Relaxed structures: GaAl3N4

One point defect at a time was put into GaAl3N4: Al vacancy; Ga-on-Al antisite. The perfect cell has 32 atoms. Its lattice was held, and the atoms relaxed.

A neutral Al vacancy in GaAl3N4 (P-43m), 32-atom cell, spin-polarized, relaxed in PBEsol (VASP):
{"group": "I-42m", "cell": {"a": 8.813, "c": 8.813}, "sites": [["Al", "2b", 0, 0, 0.5], ["Al", "4c", 0, 0.5, 0], ["Al", "16j", 0.0034, 0.2509, 0.749], ["Ga", "8i", 0.2496, 0.2496, 0.9972], ["N", "8i", 0.1223, 0.1223, 0.6267], ["N", "8i", 0.1363, 0.1363, 0.1414], ["N", "16j", 0.1216, 0.3777, 0.3728]]}

A neutral Ga-on-Al antisite in GaAl3N4 (P-43m), 32-atom cell, relaxed in PBEsol (VASP):
{"group": "I-42m", "cell": {"a": 8.813, "c": 8.813}, "sites": [["Al", "2b", 0, 0, 0.5], ["Al", "4c", 0, 0.5, 0], ["Al", "16j", 0.0002, 0.2507, 0.7495], ["Ga", "2a", 0, 0, 0], ["Ga", "8i", 0.2492, 0.2492, 0.4999], ["N", "8i", 0.122, 0.122, 0.6279], ["N", "8i", 0.1256, 0.1256, 0.1305], ["N", "16j", 0.1221, 0.3776, 0.8727]]}
